Tl2Pb2Cl5Br (P4/mmm)

Tl2Pb2Cl5Br was built from Cs2Pb2Cl5Br (P4/mmm; itself made from CsPbI2Br by substitution) by replacing Cs by Tl.

How was it computed?
r2SCAN: meta-GGA DFT (VASP), gave the structure
HSE06@PBE: hybrid DFT (GPAW), at the r2SCAN geometry
PBE: plane-wave DFT (VASP), relaxed for itself

Computing times, on virtual CPUs of a shared server
Method | k-points | One run
r2SCAN (VASP) | 5×5×2 | not given
PBE (VASP) | 5×5×2 | not given
LAK (VASP) | 5×5×2 | not given
HSE06@PBE (GPAW) | 3×3×1 | 42 s on 4 CPUs
One run is the wall time to compute the 10-atom cell from scratch, at fixed geometry with those k-points, plus any analysis of its bands, orbitals and charges, which differs between methods.

A machine-learned potential finds that this structure, once disturbed, distorts and gains at least 83 meV per atom. Spin-orbit coupling is left out of the properties listed below, though the crystal holds Pb and Tl. The formation energy's elemental references include the Br2 molecule.

Where are the atoms?
Tetragonal, P4/mmm (No. 123), with a = 5.601 Å, c = 11.580 Å
Cl 1a (0, 0, 0), 4i (0, 1/2, 0.2312)
Br 1b (0, 0, 1/2)
Tl 1c (1/2, 1/2, 0), 1d (1/2, 1/2, 1/2)
Pb 2g (0, 0, 0.2397)

Pb has 1 Br at 3.01 and 5 Cl at 2.78 to 2.80 Å.

What does the calculation predict?
Band gap (eV): r2SCAN gives 1.83, HSE06@PBE gives 2.13, PBE gives 1.78
Formation energy (eV/atom): r2SCAN gives −1.175, PBE gives −1.041
Volume per atom (Å³): r2SCAN gives 36.32, PBE gives 37.61
Harmonic-mean electron mass (m_e): r2SCAN gives 0.608, PBE gives 0.633
Harmonic-mean hole mass (m_e): r2SCAN gives 0.21, PBE gives 0.21

In r2SCAN the gap is indirect; the valence edge is mainly Cl p and Pb s; the conduction edge is mainly Tl p.

What is known of its stability?
At 0 K, local-orbital PBE in the program CP2K finds it unstable, with imaginary vibration at the zone centre (down to 50i cm⁻¹).